Relaxed structures: SiC

One point defect at a time was put into SiC: C vacancy (site 1 of 5); Si-on-C antisite (site 2 of 5); C interstitial. The perfect cell has 40 atoms. Its lattice was held, and the atoms relaxed.

A neutral C vacancy (site 1 of 5) in SiC (R3m), 40-atom cell, relaxed in PBEsol (GPAW):
{"group": "R3m", "cell": {"a": 6.168, "c": 37.842}, "sites": [["C", "3a", 0, 0, 0.4002], ["C", "3a", 0, 0, 0.6001], ["C", "3a", 0, 0, 0.8664], ["C", "3a", 0, 0, 0.9999], ["C", "9b", 0.0001, 0.5001, 0.0001], ["C", "9b", 0.0006, 0.5003, 0.8663], ["C", "9b", 0.1667, 0.3334, 0.9333], ["C", "9b", 0.1673, 0.3345, 0.7339], ["C", "9b", 0.1686, 0.3372, 0.4661], ["Si", "3a", 0, 0, 0.0861], ["Si", "3a", 0, 0, 0.35], ["Si", "3a", 0, 0, 0.5497], ["Si", "3a", 0, 0, 0.8165], ["Si", "3a", 0, 0, 0.9499], ["Si", "9b", 0, 0.5, 0.9501], ["Si", "9b", 0.0001, 0.5, 0.5498], ["Si", "9b", 0.167, 0.3341, 0.4164], ["Si", "9b", 0.1672, 0.3343, 0.6836], ["Si", "9b", 0.1709, 0.3418, 0.1495]]}

A neutral Si-on-C antisite (site 2 of 5) in SiC (R3m), 40-atom cell, relaxed in PBEsol (GPAW):
{"group": "R3m", "cell": {"a": 6.168, "c": 37.842}, "sites": [["C", "3a", 0, 0, 0.098], ["C", "3a", 0, 0, 0.3687], ["C", "3a", 0, 0, 0.5003], ["C", "3a", 0, 0, 0.633], ["C", "9b", 0.0003, 0.5002, 0.9], ["C", "9b", 0.002, 0.501, 0.3666], ["C", "9b", 0.1667, 0.3335, 0.4335], ["C", "9b", 0.1701, 0.3402, 0.9691], ["C", "9b", 0.171, 0.342, 0.8311], ["Si", "3a", 0, 0, 0.0489], ["Si", "3a", 0, 0, 0.3199], ["Si", "3a", 0, 0, 0.4501], ["Si", "3a", 0, 0, 0.583], ["Si", "3a", 0, 0, 0.8419], ["Si", "3a", 0, 0, 0.899], ["Si", "9b", 0.0021, 0.501, 0.3169], ["Si", "9b", 0.0021, 0.5011, 0.8497], ["Si", "9b", 0.167, 0.3341, 0.3838], ["Si", "9b", 0.1691, 0.3383, 0.7819], ["Si", "9b", 0.1833, 0.3665, 0.9197]]}

A neutral C interstitial in SiC (R3m), 40-atom cell, spin-polarized, relaxed in PBEsol (GPAW):
41
Lattice="6.1679 0 0 -3.0839 -5.3415 0 0 -3.561 -12.614" pbc="T T T"
C 0.048 -3.589 -12.612
Si 1.579 -6.379 -10.894
Si 3.23 -3.52 -10.894
Si -1.532 -6.237 -10.727
Si -0.093 -3.507 -10.722
C 1.836 -4.621 -10.625
C 0.024 -7.136 -10.133
C 3.084 -7.106 -10.084
C 4.612 -4.46 -10.084
C 1.124 -4.21 -9.56
Si -0.008 -7.117 -8.209
Si 3.051 -7.103 -8.167
Si 4.593 -4.432 -8.167
Si 1.434 -4.389 -7.851
C -1.552 -6.226 -7.589
C 1.514 -6.232 -7.507
C 3.07 -3.537 -7.507
C -0.128 -3.487 -7.409
Si -1.545 -6.23 -5.69
Si 1.527 -6.239 -5.628
Si -0.061 -3.526 -5.579
Si 3.083 -3.544 -5.628
C 3.09 -5.345 -5.06
C -0.02 -5.335 -5.037
C 1.526 -2.657 -5.037
C 4.589 -2.65 -4.96
Si 0.006 -5.354 -3.163
Si 3.114 -5.359 -3.186
Si 1.555 -2.67 -3.163
Si 4.625 -2.67 -3.113
C 1.576 -4.471 -2.617
C -1.531 -4.46 -2.526
C 0.013 -1.786 -2.526
C 3.089 -1.783 -2.528
Si 1.615 -4.494 -0.762
Si 3.12 -1.801 -0.661
Si -1.496 -4.47 -0.643
Si 0.039 -1.811 -0.643
C 0.097 -5.335 -0.128
C 1.585 -2.758 -0.128
C -1.512 -2.688 -0.002
